Relaxed structures: Ba3Nb2O8

Hydrostatic pressure was applied to Ba3Nb2O8. The atoms and the lattice relaxed at each pressure.

Ba3Nb2O8 (R-3m), relaxed in MS1 (VASP):
{"group": "R-3m", "cell": {"a": 6.115, "c": 21.286}, "sites": [["Ba", "3a", 0, 0, 0], ["Ba", "6c", 0, 0, 0.199], ["Nb", "6c", 0, 0, 0.4055], ["O", "6c", 0, 0, 0.3194], ["O", "18h", 0.0031, 0.5016, 0.2325]]}

Ba3Nb2O8 (R-3m), at 1.5 GPa, relaxed in HSE06 (VASP):
{"group": "R-3m", "cell": {"a": 6.033, "c": 21.154}, "sites": [["Ba", "3a", 0, 0, 0], ["Ba", "6c", 0, 0, 0.1988], ["Nb", "6c", 0, 0, 0.4054], ["O", "6c", 0, 0, 0.3193], ["O", "18h", 0.0012, 0.5006, 0.2323]]}

Ba3Nb2O8 (R-3m), at 1.5 GPa, relaxed in PBEsol (VASP):
{"group": "R-3m", "cell": {"a": 5.948, "c": 21.148}, "sites": [["Ba", "3a", 0, 0, 0], ["Ba", "6c", 0, 0, 0.1993], ["Nb", "6c", 0, 0, 0.4056], ["O", "6c", 0, 0, 0.3189], ["O", "18h", 0.0042, 0.5021, 0.7683]]}

Ba3Nb2O8 (R-3m), at 1.5 GPa, relaxed in r2SCAN (VASP):
{"group": "R-3m", "cell": {"a": 6.002, "c": 21.322}, "sites": [["Ba", "3a", 0, 0, 0], ["Ba", "6c", 0, 0, 0.1994], ["Nb", "6c", 0, 0, 0.4055], ["O", "6c", 0, 0, 0.3194], ["O", "18h", 0.0015, 0.5007, 0.7681]]}

Ba3Nb2O8 (R-3m), at 1.5 GPa, relaxed in MS1 (VASP):
{"group": "R-3m", "cell": {"a": 6.054, "c": 21.249}, "sites": [["Ba", "3a", 0, 0, 0], ["Ba", "6c", 0, 0, 0.1992], ["Nb", "6c", 0, 0, 0.4055], ["O", "6c", 0, 0, 0.3193], ["O", "18h", 0.001, 0.5005, 0.2322]]}

Ba3Nb2O8 (R-3m), at 3 GPa, relaxed in HSE06 (VASP):
{"group": "R-3m", "cell": {"a": 5.978, "c": 21.128}, "sites": [["Ba", "3a", 0, 0, 0], ["Ba", "6c", 0, 0, 0.1991], ["Nb", "6c", 0, 0, 0.4054], ["O", "6c", 0, 0, 0.3192], ["O", "18h", 0.0007, 0.5003, 0.7679]]}

Ba3Nb2O8 (R-3m), at 3 GPa, relaxed in PBEsol (VASP):
{"group": "R-3m", "cell": {"a": 5.895, "c": 21.132}, "sites": [["Ba", "3a", 0, 0, 0], ["Ba", "6c", 0, 0, 0.1996], ["Nb", "6c", 0, 0, 0.4056], ["O", "6c", 0, 0, 0.3187], ["O", "18h", 0.006, 0.503, 0.7685]]}

Ba3Nb2O8 (R-3m), at 3 GPa, relaxed in r2SCAN (VASP):
{"group": "R-3m", "cell": {"a": 5.95, "c": 21.296}, "sites": [["Ba", "3a", 0, 0, 0], ["Ba", "6c", 0, 0, 0.1996], ["Nb", "6c", 0, 0, 0.4055], ["O", "6c", 0, 0, 0.3192], ["O", "18h", 0.0033, 0.5016, 0.7683]]}

Ba3Nb2O8 (R-3m), at 3 GPa, relaxed in MS1 (VASP):
{"group": "R-3m", "cell": {"a": 5.999, "c": 21.219}, "sites": [["Ba", "3a", 0, 0, 0], ["Ba", "6c", 0, 0, 0.1994], ["Nb", "6c", 0, 0, 0.4055], ["O", "6c", 0, 0, 0.3192], ["O", "18h", 0.0009, 0.5004, 0.768]]}

Ba3Nb2O8 (R-3m), at 4.5 GPa, relaxed in HSE06 (VASP):
{"group": "R-3m", "cell": {"a": 5.929, "c": 21.106}, "sites": [["Ba", "3a", 0, 0, 0], ["Ba", "6c", 0, 0, 0.1993], ["Nb", "6c", 0, 0, 0.4053], ["O", "6c", 0, 0, 0.319], ["O", "18h", 0.0023, 0.5012, 0.7681]]}

Ba3Nb2O8 (R-3m), at 4.5 GPa, relaxed in PBEsol (VASP):
{"group": "R-3m", "cell": {"a": 5.845, "c": 21.118}, "sites": [["Ba", "3a", 0, 0, 0], ["Ba", "6c", 0, 0, 0.1999], ["Nb", "6c", 0, 0, 0.4054], ["O", "6c", 0, 0, 0.3186], ["O", "18h", 0.0077, 0.5038, 0.7687]]}

Ba3Nb2O8 (R-3m), at 4.5 GPa, relaxed in r2SCAN (VASP):
{"group": "R-3m", "cell": {"a": 5.902, "c": 21.273}, "sites": [["Ba", "3a", 0, 0, 0], ["Ba", "6c", 0, 0, 0.1998], ["Nb", "6c", 0, 0, 0.4054], ["O", "6c", 0, 0, 0.319], ["O", "18h", 0.0048, 0.5024, 0.7685]]}

Ba3Nb2O8 (R-3m), at 4.5 GPa, relaxed in MS1 (VASP):
{"group": "R-3m", "cell": {"a": 5.948, "c": 21.192}, "sites": [["Ba", "3a", 0, 0, 0], ["Ba", "6c", 0, 0, 0.1996], ["Nb", "6c", 0, 0, 0.4054], ["O", "6c", 0, 0, 0.3191], ["O", "18h", 0.0026, 0.5013, 0.7682]]}
